Relaxed structures: NbGe2

Films of NbGe2 with (0001) faces were cut to different thicknesses. Each has the bulk's composition, and bare surfaces. The in-plane lattice was held at the bulk's, and all atoms relaxed.

The (0001) surface of NbGe2 (P6222), 4.5 Å film, relaxed in PBE (Quantum ESPRESSO):
6
Lattice="5.0051 0 0 -2.5025 4.3345 0 0 0 15.2723" pbc="T T F"
Ge 3.754 0.56 6.375
Ge -1.251 3.774 6.375
Nb 1.251 2.167 6.803
Nb -1.251 2.167 8.47
Ge 1.251 0.56 8.897
Ge 1.251 3.774 8.897

The (0001) surface of NbGe2 (P6222), 6.8 Å film, relaxed in PBE (Quantum ESPRESSO):
9
Lattice="5.0051 0 0 -2.5025 4.3345 0 0 0 17.5446" pbc="T T F"
Ge 3.667 0.795 6.37
Ge -1.164 3.54 6.37
Nb 1.251 2.167 6.622
Ge 1.198 0.692 8.772
Nb -1.251 2.167 8.772
Ge 1.304 3.643 8.772
Nb 2.503 0 10.922
Ge -0.019 1.556 11.175
Ge 2.521 2.778 11.175

The (0001) surface of NbGe2 (P6222), 9.1 Å film, relaxed in PBE (Quantum ESPRESSO):
12
Lattice="5.0051 0 0 -2.5025 4.3345 0 0 0 19.8169" pbc="T T F"
Ge 3.673 0.824 6.362
Ge -1.171 3.51 6.362
Nb 1.251 2.167 6.588
Ge 1.215 0.699 8.725
Ge 1.288 3.635 8.725
Nb -1.251 2.167 8.839
Nb 2.503 0 10.978
Ge -0.002 1.402 11.092
Ge 2.504 2.933 11.092
Nb 1.251 2.167 13.229
Ge 3.625 0.741 13.455
Ge -1.123 3.593 13.455

The (0001) surface of NbGe2 (P6222), 11.4 Å film, relaxed in PBE (Quantum ESPRESSO):
15
Lattice="5.0051 0 0 -2.5025 4.3345 0 0 0 22.0892" pbc="T T F"
Ge 3.683 0.841 6.334
Ge -1.18 3.494 6.334
Nb 1.251 2.167 6.608
Ge 1.221 0.671 8.718
Ge 1.282 3.664 8.718
Nb -1.251 2.167 8.817
Nb 2.503 0 11.045
Ge 0 1.432 11.045
Ge 2.503 2.903 11.045
Nb 1.251 2.167 13.273
Ge 3.784 0.671 13.371
Ge -1.282 3.664 13.371
Nb -1.251 2.167 15.481
Ge 1.323 0.841 15.755
Ge 1.18 3.494 15.755
